Computed properties of YInBN3 (C2/m)

YInBN3 was derived from YScAlN3 (C2/m; itself made from ScN by substitution) by replacing Sc by In, then replacing Al by B.

How was it computed?
We optimised the atoms and lattice with plane-wave PBEsol in VASP, keeping the symmetry.

Computing times, on virtual CPUs of a shared server
Method | k-points | Work | Runs | Total CPU time
PBEsol (VASP) | 9×5×9 | 4 cells of 12 atoms, relaxed | 44 | 7.1 h
r2SCAN (VASP) | 9×5×9 | 4 cells of 12 atoms, fixed geometry | 19 | 3.3 h
This crystal was computed as one of a series. A total includes any relaxation, mostly from another method's geometry, and further runs for band edges, spin states, other properties or references, whose cells and meshes can differ.

An atom moved by 1.4 Å as the cell relaxed, so its bonds may not be those that it was built with. The cell's proportions changed by 36% as it relaxed. A machine-learned potential finds that this structure, once disturbed, distorts and gains at least 524 meV per atom. The density of states is a broadened average over interpolated bands, and can be 20% or more from the value at the Fermi level itself.

What does the calculation predict?
Property | PBEsol
Formation energy (eV/atom) | −0.209
Volume per atom (Å³) | 12.33
Density of states within 0.4 eV of E_F (states/eV per atom) | 0.05

It has no band gap in PBEsol, and the states at the Fermi level are mainly N p. The machine-learned potential MACE-MPA-0 has no result, as it relaxes the crystal to another structure.

Where are the atoms?
data_YInBN3
_symmetry_space_group_name_H-M 'C2/m'
_symmetry_Int_Tables_number 12
_cell_length_a 15.552
_cell_length_b 3.121
_cell_length_c 6.474
_cell_angle_alpha 90
_cell_angle_beta 109.6
_cell_angle_gamma 90
loop_
_atom_site_label
_atom_site_fract_x
_atom_site_fract_y
_atom_site_fract_z
N1 0 0 0
N2 0.441 0 0.1285
N3 0.6177 0 0.3663
N4 0 0 0.5
B1 0.5188 0 0.3307
In1 0.1522 0 0.6462
Y1 0.1488 0 0.1354